Relaxed structures: Hg2Zn3S5

In Hg2Zn3S5, a fraction x of the Hg atoms was replaced by Cd. Every composition used one cell of 20 atoms with 4 of these sites, and the atoms and the lattice relaxed.

Hg2Zn3S5 (Cm), relaxed in PBEsol (VASP):
{"group": "Cm", "cell": {"a": 6.777, "b": 3.919, "c": 16.414, "beta": 97.94}, "sites": [["Hg", "2a", 0.1313, 0, 0.3917], ["Hg", "2a", 0.2653, 0, 0.7985], ["S", "2a", 0.0796, 0, 0.2378], ["S", "2a", 0.1827, 0.5, 0.0509], ["S", "2a", 0.2155, 0, 0.6445], ["S", "2a", 0.4542, 0.5, 0.8656], ["S", "2a", 0.4874, 0, 0.459], ["Zn", "2a", 0.0013, 0, 0.0072], ["Zn", "2a", 0.0345, 0.5, 0.6012], ["Zn", "2a", 0.2315, 0.5, 0.1937]]}

Hg2Zn3S5 (Cm), relaxed in r2SCAN (VASP):
{"group": "Cm", "cell": {"a": 6.814, "b": 3.939, "c": 16.554, "beta": 97.89}, "sites": [["Hg", "2a", 0.1313, 0, 0.3913], ["Hg", "2a", 0.2668, 0, 0.7982], ["S", "2a", 0.0795, 0, 0.2377], ["S", "2a", 0.1838, 0.5, 0.0513], ["S", "2a", 0.2134, 0, 0.6444], ["S", "2a", 0.4556, 0.5, 0.8662], ["S", "2a", 0.4872, 0, 0.4595], ["Zn", "2a", 0.0024, 0, 0.0071], ["Zn", "2a", 0.0319, 0.5, 0.6009], ["Zn", "2a", 0.2313, 0.5, 0.1935]]}

CdHgZn3S5 (Pm), relaxed in r2SCAN (VASP):
{"group": "Pm", "cell": {"a": 6.803, "b": 3.936, "c": 16.51, "beta": 97.9}, "sites": [["Cd", "1a", 0.8684, 0, 0.6051], ["Cd", "1b", 0.2327, 0.5, 0.1986], ["Hg", "1a", 0.7343, 0, 0.2032], ["Hg", "1b", 0.3703, 0.5, 0.6099], ["S", "1a", 0.0458, 0, 0.1349], ["S", "1a", 0.3168, 0, 0.9493], ["S", "1a", 0.5134, 0, 0.5411], ["S", "1a", 0.7848, 0, 0.357], ["S", "1a", 0.9202, 0, 0.7602], ["S", "1b", 0.0134, 0.5, 0.5415], ["S", "1b", 0.284, 0.5, 0.3538], ["S", "1b", 0.4214, 0.5, 0.7634], ["S", "1b", 0.5447, 0.5, 0.1347], ["S", "1b", 0.8173, 0.5, 0.9489], ["Zn", "1a", 0.2672, 0, 0.8067], ["Zn", "1a", 0.4624, 0, 0.3993], ["Zn", "1a", 0.9978, 0, 0.9933], ["Zn", "1b", 0.4987, 0.5, 0.9932], ["Zn", "1b", 0.7711, 0.5, 0.8063], ["Zn", "1b", 0.9686, 0.5, 0.3996]]}

Cd2Zn3S5 (Cm), relaxed in PBEsol (VASP):
{"group": "Cm", "cell": {"a": 6.761, "b": 3.909, "c": 16.333, "beta": 97.95}, "sites": [["Cd", "2a", 0.1318, 0, 0.394], ["Cd", "2a", 0.2663, 0, 0.8001], ["S", "2a", 0.0801, 0, 0.2388], ["S", "2a", 0.1827, 0.5, 0.0503], ["S", "2a", 0.2152, 0, 0.6449], ["S", "2a", 0.4539, 0.5, 0.8636], ["S", "2a", 0.4865, 0, 0.4575], ["Zn", "2a", 0.0013, 0, 0.0063], ["Zn", "2a", 0.0338, 0.5, 0.6005], ["Zn", "2a", 0.2318, 0.5, 0.1939]]}
